Relaxed structures: PbCdSeTe

Films of PbCdSeTe with (11-20) faces were cut to different thicknesses. Each has the bulk's composition, and bare surfaces. Indices refer to the conventional cell of the ordered crystal (R3m). The in-plane lattice was held at the bulk's, and all atoms relaxed.

PbCdSeTe (R3m), relaxed in LDA (VASP):
{"group": "R3m", "cell": {"a": 4.243, "c": 20.669}, "sites": [["Cd", "3a", 0, 0, 0.2559], ["Pb", "3a", 0, 0, 0.7448], ["Se", "3a", 0, 0, 0.9915], ["Te", "3a", 0, 0, 0.5077]]}

The (11-20) surface of PbCdSeTe (R3m), 4.2 Å film, relaxed in LDA (VASP):
8
Lattice="7.3118 0.0005 0 -2.4629 6.9245 0 0 0 15.1212" pbc="T T F"
Te 1.349 6.525 6.253
Pb 1.108 1.875 6.576
Se -1.264 3.739 6.6
Cd 3.618 5.173 7.429
Cd 4.849 1.71 7.692
Se -0.033 0.277 8.521
Pb -0.123 5.337 8.545
Te 2.58 3.063 8.868

The (11-20) surface of PbCdSeTe (R3m), 6.4 Å film, relaxed in LDA (VASP):
12
Lattice="7.3118 0.0005 0 -2.4629 6.9245 0 0 0 17.2423" pbc="T T F"
Te 4.666 0.055 6.042
Pb -0.059 1.615 6.184
Se -1.126 4.159 6.389
Cd 3.81 4.952 7.036
Se 0.237 0.186 8.621
Cd 4.418 1.045 8.621
Te 2.469 3.074 8.621
Pb 0.115 5.296 8.621
Cd 3.81 4.952 10.206
Se -1.126 4.159 10.853
Pb -0.059 1.615 11.059
Te 4.666 0.055 11.2

The (11-20) surface of PbCdSeTe (R3m), 8.5 Å film, relaxed in LDA (VASP):
16
Lattice="7.3118 0.0005 0 -2.4629 6.9245 0 0 0 19.3635" pbc="T T F"
Te 1.41 6.535 6.043
Pb 1.088 2.022 6.523
Se 5.848 3.444 6.533
Cd 3.768 5.283 6.977
Cd 4.72 1.477 7.937
Pb -0.126 5.201 8.338
Se 0.031 0.306 8.399
Te 2.657 3.431 8.748
Te 1.425 6.894 10.616
Pb 1.105 1.738 11.026
Se -1.201 3.769 10.964
Cd 3.489 4.94 11.427
Cd 5 1.82 12.387
Pb -0.143 5.485 12.841
Se 4.616 6.907 12.83
Te 2.642 3.073 13.321
